Crystal record: FeCoNi6 (Pmm2)

This crystal was derived from MnCoNi6 (Pmm2; itself made from Ni3Fe by substitution) by replacing Mn by Fe.

Method
PBEsol: plane-wave DFT (VASP), gave the structure
MACE-MPA-0: machine-learned potential, relaxed for itself

Computing times, on virtual CPUs of a shared Intel Xeon server
Method | k-points | One run
PBEsol (VASP) | 9×7×8 | 2.5 min on 4 CPUs
TPSS (VASP) | 9×7×8 | 9.5 min on 6 CPUs
MACE-MPA-0 | n/a | under 1 s on 1 CPU
One run is the wall time to compute the 8-atom cell from scratch, at fixed geometry with those k-points, plus any analysis of its bands, orbitals and charges, which differs between methods.

The density of states is a broadened average over interpolated bands, and can be 20% or more from the value at the Fermi level itself. Bulk FeCoNi6 was computed with parallel spins. At its relaxed geometry under PBEsol, one antiparallel start ends about 80 meV per magnetic atom higher, and no other order was tried.

Structure
Orthorhombic, Pmm2 (No. 25), with a = 3.993 Å, b = 4.927 Å, c = 4.267 Å
Fe 1c (1/2, 0, 0.167)
Co 1b (0, 1/2, 0.835)
Ni 1a (0, 0, 0.831), 1d (1/2, 1/2, 0.164), 2h (1/2, 0.252, 0.667), 2g (0, 0.253, 0.334)

Properties
Property | Method and value
Formation energy (eV/atom) | PBEsol gives −0.029, MACE-MPA-0 gives −0.035
Spin moment per atom (μB) | PBEsol gives 1.02
Volume per atom (Å³) | PBEsol gives 10.49, MACE-MPA-0 gives 11.04
Bulk modulus (GPa) | MACE-MPA-0 gives 210
Density of states at E_F (states/eV per atom) | PBEsol gives 1.12

It has no band gap in PBEsol, and the states at the Fermi level are mainly Ni d. In Quantum ESPRESSO, PBEsol converged to another spin state.

Stability
At 0 K, MACE-MPA-0 finds no imaginary vibration in a supercell of 64 atoms.